Relaxed structures: BaIrRhCu

One point defect at a time was put into BaIrRhCu: Cu vacancy; Cu interstitial. The perfect cell has 32 atoms. Its lattice was held, and the atoms relaxed.

A neutral Cu vacancy in BaIrRhCu (R3m), 32-atom cell, spin-polarized, relaxed in PBEsol:
{"group": "R3m", "cell": {"a": 8.664, "c": 32.46}, "sites": [["Ba", "3a", 0, 0, 0.5003], ["Ba", "3a", 0, 0, 0.9956], ["Ba", "9b", 0.0021, 0.5011, 0.5008], ["Ba", "9b", 0.1668, 0.3337, 0.3339], ["Cu", "3a", 0, 0, 0.4076], ["Cu", "9b", 0.0004, 0.5002, 0.4077], ["Cu", "9b", 0.1668, 0.3337, 0.2409], ["Ir", "3a", 0, 0, 0.2552], ["Ir", "3a", 0, 0, 0.7553], ["Ir", "9b", 0.0003, 0.5002, 0.7546], ["Ir", "9b", 0.1687, 0.3373, 0.5888], ["Rh", "3a", 0, 0, 0.0917], ["Rh", "3a", 0, 0, 0.5927], ["Rh", "9b", 0.0001, 0.5001, 0.0935], ["Rh", "9b", 0.0033, 0.5017, 0.593]]}

A neutral Cu vacancy in BaIrRhCu (R3m), 32-atom cell, spin-polarized, relaxed in r2SCAN (doubtful):
{"group": "R3m", "cell": {"a": 8.721, "c": 33.058}, "sites": [["Ba", "3a", 0, 0, 0.0047], ["Ba", "3a", 0, 0, 0.4997], ["Ba", "9b", 0.0005, 0.5003, 0.9996], ["Ba", "9b", 0.1676, 0.3353, 0.8325], ["Cu", "3a", 0, 0, 0.5915], ["Cu", "9b", 0.0001, 0.5, 0.5914], ["Cu", "9b", 0.1667, 0.3334, 0.425], ["Ir", "3a", 0, 0, 0.2449], ["Ir", "3a", 0, 0, 0.745], ["Ir", "9b", 0.0036, 0.5018, 0.7446], ["Ir", "9b", 0.1667, 0.3334, 0.5784], ["Rh", "3a", 0, 0, 0.4082], ["Rh", "3a", 0, 0, 0.9091], ["Rh", "9b", 0.1667, 0.3334, 0.2407], ["Rh", "9b", 0.1685, 0.337, 0.7409]]}

A neutral Cu interstitial in BaIrRhCu (R3m), 32-atom cell, spin-polarized, relaxed in PBEsol:
{"group": "R3m", "cell": {"a": 8.664, "c": 32.46}, "sites": [["Ba", "3a", 0, 0, 0.0003], ["Ba", "3a", 0, 0, 0.5041], ["Ba", "9b", 0.0424, 0.5212, 0.0013], ["Ba", "9b", 0.1681, 0.3361, 0.833], ["Cu", "3a", 0, 0, 0.413], ["Cu", "3a", 0, 0, 0.6741], ["Cu", "3a", 0, 0, 0.9078], ["Cu", "9b", 0.1673, 0.3347, 0.7394], ["Cu", "9b", 0.1683, 0.3367, 0.2421], ["Ir", "3a", 0, 0, 0.2496], ["Ir", "3a", 0, 0, 0.7468], ["Ir", "9b", 0.0003, 0.5002, 0.2545], ["Ir", "9b", 0.1667, 0.3334, 0.0871], ["Rh", "3a", 0, 0, 0.0935], ["Rh", "3a", 0, 0, 0.6001], ["Rh", "9b", 0.0008, 0.5004, 0.592], ["Rh", "9b", 0.1679, 0.3358, 0.4271]]}

A neutral Cu interstitial in BaIrRhCu (R3m), 32-atom cell, spin-polarized, relaxed in r2SCAN (doubtful):
{"group": "R3m", "cell": {"a": 8.721, "c": 33.058}, "sites": [["Ba", "3a", 0, 0, 0.5009], ["Ba", "3a", 0, 0, 0.9951], ["Ba", "9b", 0.0015, 0.5007, 0.0007], ["Ba", "9b", 0.1873, 0.3747, 0.8323], ["Cu", "3a", 0, 0, 0.0861], ["Cu", "3a", 0, 0, 0.5923], ["Cu", "3a", 0, 0, 0.8258], ["Cu", "9b", 0.0007, 0.5004, 0.0935], ["Cu", "9b", 0.0053, 0.5026, 0.5905], ["Ir", "3a", 0, 0, 0.2499], ["Ir", "3a", 0, 0, 0.7538], ["Ir", "9b", 0.0012, 0.5006, 0.2449], ["Ir", "9b", 0.1671, 0.3343, 0.0782], ["Rh", "3a", 0, 0, 0.4083], ["Rh", "3a", 0, 0, 0.8992], ["Rh", "9b", 0.0004, 0.5002, 0.4072], ["Rh", "9b", 0.001, 0.5005, 0.9092]]}
